Zr5TiTa2N2 (I4/mmm)

This crystal was built from Ti3TaN (Pm-3m) by replacing 83.3% of the Ti by Zr in an ordered pattern.

Structure relaxed by r2SCAN in a DFT program. Relaxed separately: the hybrid HSE06, PBEsol and the machine-learned potential SevenNet-l3i5.

Computing times, on virtual CPUs of a shared Intel Xeon server
Method | k-points | One run
r2SCAN | 8×8×8 | 2.2 min on 1 CPU
PBEsol | 8×8×8 | 1.7 min on 1 CPU
HSE06 | 8×8×8 | 90 s on 12 CPUs
SevenNet-l3i5 | n/a | under 1 s on 1 CPU
One run is the wall time to compute the 10-atom cell from scratch, at fixed geometry with those k-points, plus any analysis of its bands, orbitals and charges, which differs between methods.

HSE06 tends to make a metal's bands too wide and its moments too large, so a GGA is often nearer to measurement. The density of states is a broadened average over interpolated bands, and can be 20% or more from the value at the Fermi level itself.

The crystal is tetragonal (I4/mmm). Its primitive cell in POSCAR format:
Zr5TiTa2N2
1.0
4.5245 0 4.5245
0 4.2771 4.5245
-4.5245 0 4.5245
N Zr Ti Ta
2 5 1 2
Direct
0.26 0.4801 0.76
0.74 0.5199 0.24
0 0.5 0
0.5 0.5 0.5
0 0 0.5
0 0.5 0.5
0.5 0.5 0
0.5 0 0
0 0 0
0.5 0 0.5

Formation energy (eV/atom): r2SCAN gives −0.733, HSE06 gives −0.711, PBEsol gives −0.722, SevenNet-l3i5 gives −0.563
Volume per atom (Å³): r2SCAN gives 17.51, HSE06 gives 17.38, PBEsol gives 17.01, SevenNet-l3i5 gives 18.17
Bulk modulus (GPa): PBEsol gives 170, SevenNet-l3i5 gives 134
Density of states within 0.4 eV of E_F (states/eV per atom): r2SCAN gives 0.67, HSE06 gives 0.52, PBEsol gives 0.73
Shear modulus (GPa): PBEsol gives 88, SevenNet-l3i5 gives 35
Debye temperature from elasticity (K): PBEsol gives 410, SevenNet-l3i5 gives 263

It has no band gap in r2SCAN, and the states at the Fermi level are mainly Zr d and Ta d. It has none in HSE06 either.

At 0 K, PBEsol finds no imaginary vibration at the zone centre, though SevenNet-l3i5 finds it unstable, with imaginary vibration at the zone centre (down to 53i cm⁻¹).